Relaxed structures: CuGaAl4O8

In CuGaAl4O8, one Al atom in 8 was replaced by Mg, Ge or In. All runs used one cell of 28 atoms, in which the atoms and the lattice relaxed.

CuGaAl4O8 (F-43m), relaxed in LDA (VASP):
{"group": "F-43m", "cell": {"a": 8.011}, "sites": [["Al", "16e", 0.1212, 0.1212, 0.1212], ["Cu", "4d", 0.25, 0.25, 0.75], ["Ga", "4b", 0, 0, 0.5], ["O", "16e", 0.1099, 0.1099, 0.8901], ["O", "16e", 0.1365, 0.1365, 0.3635]]}

Mg substituting for Al in CuGaAl4O8 (F-43m), 1 in 8, relaxed in LDA (VASP):
28
Lattice="4.0307 -0.0223 4.0307 4.0075 0 -4.0075 -0.0223 8.0211 -0.0223" pbc="T T T"
Cu 2.013 6.03 -1.995
O 2.924 1.086 -1.084
Al 3.035 3.015 -0.973
Al 4.995 4.976 -0.972
O 5.107 6.884 -1.021
O 4.896 3.101 -0.873
O 3.12 4.876 -0.887
Ga 0.004 3.997 0.004
Ga 4.011 7.989 0.003
O 0.837 1.015 0.837
O 3.135 3.101 0.889
O 4.908 4.862 0.901
O 7.029 7.157 0.856
Al 7.05 0.958 0.984
Al 4.993 3.017 0.986
Al 3.036 4.976 0.987
Mg 0.969 7.033 0.969
O 5.105 1.11 1.098
O 6.924 2.907 1.113
O 1.118 4.983 1.118
O 2.987 6.884 1.1
Cu 1.995 1.969 1.995
O 5.121 2.907 2.916
O 2.936 5.064 2.936
Al 4.992 0.958 3.042
Al 3.024 7.037 3.024
O 4.864 7.157 3.021
O 3.118 0.902 3.118

Ge substituting for Al in CuGaAl4O8 (F-43m), 1 in 8, relaxed in LDA (VASP):
28
Lattice="4.0582 -0.0294 4.0582 4.0287 0 -4.0287 -0.0294 8.0896 -0.0294" pbc="T T T"
Cu 2.037 6.016 -1.992
O 2.917 1.105 -1.112
Al 3.054 3.05 -0.974
Al 5.018 4.987 -0.962
O 5.137 6.951 -1.024
O 4.917 3.128 -0.872
O 3.154 4.91 -0.875
Ga 4.045 0.018 0.017
O 0.853 0.964 0.853
O 3.157 3.128 0.888
O 4.93 4.897 0.901
Ge 0.931 7.122 0.931
O 7.098 7.202 0.868
Al 7.066 0.996 0.985
Al 5.017 3.051 0.988
Al 3.067 4.987 0.99
O 5.148 1.122 1.119
O 6.964 2.913 1.123
O 1.115 5.019 1.115
O 3.005 6.951 1.108
Cu 2.037 1.997 2.037
O 5.152 2.913 2.935
O 2.939 5.129 2.939
Al 5.014 0.996 3.037
Al 3.021 7.095 3.021
O 4.897 7.202 3.07
O 3.157 0.867 3.157
Ga 4.035 3.995 4.035

In substituting for Al in CuGaAl4O8 (F-43m), 1 in 8, relaxed in LDA (VASP):
28
Lattice="4.1199 -0.0964 4.1199 4.0071 0 -4.0071 -0.0961 8.0794 -0.0961" pbc="T T T"
Cu 2.061 5.994 -1.946
O 2.894 1.101 -1.113
Al 3.045 3.015 -0.962
O 5.105 6.875 -0.974
O 4.92 3.072 -0.854
O 3.152 4.868 -0.855
Al 5.025 4.921 -0.919
Ga 4.042 -0.002 0.035
Ga -0.044 4.026 -0.044
O 0.772 1.114 0.772
O 3.153 3.072 0.913
O 4.947 4.846 0.94
In 0.924 7.09 0.924
O 6.973 7.175 0.861
Al 7.069 0.947 1.023
Al 5.023 3.003 1.015
Al 3.088 4.921 1.018
O 5.145 1.086 1.138
O 1.128 4.94 1.128
O 3.033 6.875 1.098
O 6.969 2.873 1.169
Cu 2.027 1.801 2.027
O 5.176 2.873 2.962
O 2.965 5.061 2.965
Al 3.027 7.037 3.027
O 4.868 7.175 2.966
Al 5.03 0.947 3.062
O 3.172 0.828 3.172
